Relaxed structures: BiPO4

Hydrostatic pressure was applied to BiPO4. The atoms and the lattice relaxed at each pressure.

BiPO4 (Cmcm), at 3 GPa, relaxed in PBEsol (VASP):
{"group": "Cmcm", "cell": {"a": 6.934, "b": 6.279, "c": 7.106}, "sites": [["Bi", "4c", 0, 0.137, 0.75], ["O", "8f", 0, 0.1944, 0.0795], ["O", "8g", 0.1777, 0.4966, 0.25], ["P", "4c", 0, 0.3489, 0.25]]}

BiPO4 (Cmcm), at 6 GPa, relaxed in PBEsol (VASP):
{"group": "Cmcm", "cell": {"a": 6.878, "b": 6.225, "c": 7.039}, "sites": [["Bi", "4c", 0, 0.1372, 0.75], ["O", "8f", 0, 0.1985, 0.078], ["O", "8g", 0.1786, 0.4977, 0.75], ["P", "4c", 0, 0.353, 0.25]]}

BiPO4 (Cmcm), at 12 GPa, relaxed in PBEsol (VASP):
{"group": "Cmcm", "cell": {"a": 6.779, "b": 6.147, "c": 6.931}, "sites": [["Bi", "4c", 0, 0.135, 0.75], ["O", "8f", 0, 0.2053, 0.0756], ["O", "8g", 0.1802, 0.4887, 0.75], ["P", "4c", 0, 0.3599, 0.25]]}
